Relaxed structures: Fe4STe3

The crystal structure of Fe4STe3 was changed from Pmm2 to Amm2 or P4mm. The composition was held, and the atoms and the lattice relaxed within each structure's symmetry.

Fe4STe3 (Amm2), spin-polarized, relaxed in PBE+D3(BJ) (VASP):
{"group": "Amm2", "cell": {"a": 3.566, "b": 7.087, "c": 12.246}, "sites": [["Fe", "2b", 0.5, 0, 0.3691], ["Fe", "2b", 0.5, 0, 0.8708], ["Fe", "4d", 0, 0.2463, 0.8706], ["S", "2a", 0, 0, 0.7563], ["Te", "2a", 0, 0, 0.2211], ["Te", "4e", 0.5, 0.2461, 0.5207]]}

Fe4STe3 (P4mm), spin-polarized, relaxed in PBE+D3(BJ) (VASP):
{"group": "P4mm", "cell": {"a": 3.615, "c": 11.87}, "sites": [["Fe", "2c", 0, 0.5, 0.008], ["Fe", "2c", 0, 0.5, 0.4808], ["S", "1b", 0.5, 0.5, 0.3832], ["Te", "1a", 0, 0, 0.1614], ["Te", "1a", 0, 0, 0.6233], ["Te", "1b", 0.5, 0.5, 0.8547]]}
